Relaxed structures: Nb4Mo3Fe

In Nb4Mo3Fe, one Mo atom in 12 (14-fold site) was replaced by Cr or W. All runs used one cell of 32 atoms, in which the atoms and the lattice relaxed.

Nb4Mo3Fe (Pmmm), spin-polarized, relaxed in r2SCAN (doubtful):
{"group": "Pmmm", "cell": {"a": 3.21, "b": 4.518, "c": 8.959}, "sites": [["Fe", "1h", 0.5, 0.5, 0.5], ["Mo", "1f", 0.5, 0.5, 0], ["Mo", "2s", 0.5, 0, 0.256], ["Nb", "1a", 0, 0, 0], ["Nb", "1c", 0, 0, 0.5], ["Nb", "2r", 0, 0.5, 0.2552]]}

Cr substituting for Mo (14-fold site) in Nb4Mo3Fe (Pmmm), 1 in 12, spin-polarized, relaxed in PBEsol:
{"group": "Fmm2", "cell": {"a": 8.91, "b": 12.626, "c": 17.751}, "sites": [["Cr", "4a", 0, 0, 0.2537], ["Fe", "8b", 0.25, 0.25, 0.3748], ["Fe", "8d", 0.2486, 0, 0.3742], ["Mo", "4a", 0, 0, 0.4967], ["Mo", "4a", 0, 0, 0.7533], ["Mo", "4a", 0, 0, 0.9966], ["Mo", "8b", 0.25, 0.25, 0.1253], ["Mo", "8c", 0, 0.2491, 0.2532], ["Mo", "8c", 0, 0.2498, 0.4966], ["Mo", "8d", 0.2489, 0, 0.1258], ["Nb", "8c", 0, 0.1231, 0.3736], ["Nb", "8c", 0, 0.1241, 0.1261], ["Nb", "8c", 0, 0.1252, 0.6253], ["Nb", "8c", 0, 0.1256, 0.8746], ["Nb", "16e", 0.2479, 0.124, 0.2541], ["Nb", "16e", 0.25, 0.1251, 0.4961]]}

Cr substituting for Mo (14-fold site) in Nb4Mo3Fe (Pmmm), 1 in 12, spin-polarized, relaxed in r2SCAN (doubtful):
{"group": "Fmm2", "cell": {"a": 9.018, "b": 12.811, "c": 17.883}, "sites": [["Cr", "4a", 0, 0, 0.2531], ["Fe", "8b", 0.25, 0.25, 0.3746], ["Fe", "8d", 0.2474, 0, 0.3737], ["Mo", "4a", 0, 0, 0.4972], ["Mo", "4a", 0, 0, 0.753], ["Mo", "4a", 0, 0, 0.9968], ["Mo", "8b", 0.25, 0.25, 0.1254], ["Mo", "8c", 0, 0.2488, 0.2531], ["Mo", "8c", 0, 0.2499, 0.4969], ["Mo", "8d", 0.2481, 0, 0.1261], ["Nb", "8c", 0, 0.124, 0.3744], ["Nb", "8c", 0, 0.1247, 0.1254], ["Nb", "8c", 0, 0.1252, 0.6251], ["Nb", "8c", 0, 0.1256, 0.8747], ["Nb", "16e", 0.2491, 0.1245, 0.2527], ["Nb", "16e", 0.2498, 0.1251, 0.9976]]}

W substituting for Mo (14-fold site) in Nb4Mo3Fe (Pmmm), 1 in 12, spin-polarized, relaxed in PBEsol:
{"group": "Fmm2", "cell": {"a": 8.933, "b": 12.669, "c": 17.802}, "sites": [["Fe", "8b", 0.25, 0.25, 0.3752], ["Fe", "8d", 0.2496, 0, 0.3748], ["Mo", "4a", 0, 0, 0.497], ["Mo", "4a", 0, 0, 0.7532], ["Mo", "4a", 0, 0, 0.9965], ["Mo", "8b", 0.25, 0.25, 0.1249], ["Mo", "8c", 0, 0.2496, 0.2533], ["Mo", "8c", 0, 0.2499, 0.9968], ["Mo", "8d", 0.2498, 0, 0.1251], ["Nb", "8c", 0, 0.1249, 0.875], ["Nb", "8c", 0, 0.1249, 0.625], ["Nb", "8c", 0, 0.1252, 0.1248], ["Nb", "8c", 0, 0.1254, 0.3753], ["Nb", "16e", 0.2494, 0.1252, 0.7539], ["Nb", "16e", 0.25, 0.125, 0.4961], ["W", "4a", 0, 0, 0.2528]]}

W substituting for Mo (14-fold site) in Nb4Mo3Fe (Pmmm), 1 in 12, spin-polarized, relaxed in r2SCAN (doubtful):
{"group": "Fmm2", "cell": {"a": 9.038, "b": 12.842, "c": 17.926}, "sites": [["Fe", "8b", 0.25, 0.25, 0.3751], ["Fe", "8d", 0.2496, 0, 0.3748], ["Mo", "4a", 0, 0, 0.4973], ["Mo", "4a", 0, 0, 0.753], ["Mo", "4a", 0, 0, 0.9969], ["Mo", "8b", 0.25, 0.25, 0.1249], ["Mo", "8c", 0, 0.2496, 0.2529], ["Mo", "8c", 0, 0.2499, 0.9971], ["Mo", "8d", 0.2497, 0, 0.1252], ["Nb", "8c", 0, 0.1249, 0.625], ["Nb", "8c", 0, 0.125, 0.875], ["Nb", "8c", 0, 0.1252, 0.1248], ["Nb", "8c", 0, 0.1252, 0.3753], ["Nb", "16e", 0.2495, 0.1252, 0.7526], ["Nb", "16e", 0.25, 0.125, 0.4974], ["W", "4a", 0, 0, 0.2526]]}
